Relaxed structures: Li2SrTa2S7

In Li2SrTa2S7, every S atom was replaced by O, Se or Te. Each began in the structure of Li2SrTa2S7, and the atoms and the lattice relaxed within its symmetry.

Li2SrTa2Se7 (I4/mmm), held on the lattice of Li2SrTa2S7, relaxed in PBE:
{"group": "I4/mmm", "cell": {"a": 4.879, "c": 21.045}, "sites": [["Li", "4d", 0, 0.5, 0.25], ["Se", "2b", 0, 0, 0.5], ["Se", "4e", 0, 0, 0.2544], ["Se", "8g", 0, 0.5, 0.1156], ["Sr", "2a", 0, 0, 0], ["Ta", "4e", 0, 0, 0.3702]]}
